Magnetic moments of Nb4CoSi (P4/mcc)

The starting structure is Materials Project mp-10003.

Method
VASP relaxed the atoms and the lattice in PBE, with PBE PAW potentials (Si, Co, Nb_pv), a 520 eV cutoff, Gaussian smearing of 0.1 eV and 4×4×5 k-points along the computed cell's own vectors. The spins are collinear and spin–orbit coupling is left out, so no moment has an orbital part. An atom's moment is the part within a sphere round it, so the atoms' moments needn't add up to the cell's.

Computing times, on virtual CPUs of a shared Intel Xeon server
Method | k-points | Work | Runs | Total CPU time
PBE (VASP) | 4×4×5 | 1 cell of 12 atoms, relaxed | 6 | 7 h
A total includes any relaxation, mostly from another method's geometry, and further runs for band edges, spin states, other properties or references, whose cells and meshes can differ.

The PBE formation energy is against the pure elements, each relaxed by the same method, and has no fitted corrections. In a test on known compounds, such values lay typically 0.05 eV per atom from measured enthalpies, and over 0.18 in one case of ten. It doesn't show whether the crystal is stable against other compounds.

Structure
The crystal is tetragonal (P4/mcc). Its 12-atom cell in POSCAR format:
Nb4CoSi
1.0
6.2181 0 0
0 6.2181 0
0 0 5.0231
Si Co Nb
2 2 8
Direct
0.5 0.5 0.75
0.5 0.5 0.25
0 0 0.75
0 0 0.25
0.3334 0.1527 0.5
0.6666 0.8473 0.5
0.1527 0.6666 0.5
0.8473 0.3334 0.5
0.3334 0.8473 0
0.8473 0.6666 0
0.1527 0.3334 0
0.6666 0.1527 0

Spin moments in μB, in the same order of atoms:
PBE: 0.00 0.00 0.00 0.00 0.00 0.00 0.00 0.00 0.00 0.00 0.00 0.00

Results
Net spin moment of the 12-atom cell: PBE gives 0.00 μB
Formation energy: PBE gives −0.359 eV/atom
Volume: PBE gives 16.18 Å³ per atom

In PBE the state given has no atom with a moment of 0.1 μB or more, and no gap or one of under 0.1 eV. Its spins started with sizes of 2.5 μB on Co. The crystal was first relaxed from a start with parallel spins, and two other patterns of signs were then tried at that geometry. Both ended with much the same moments as the first. An order that wasn't tried may lie lower. The relaxation kept the symmetry of the atoms and their starting spins. Any distortions of under 0.02 Å were then averaged out.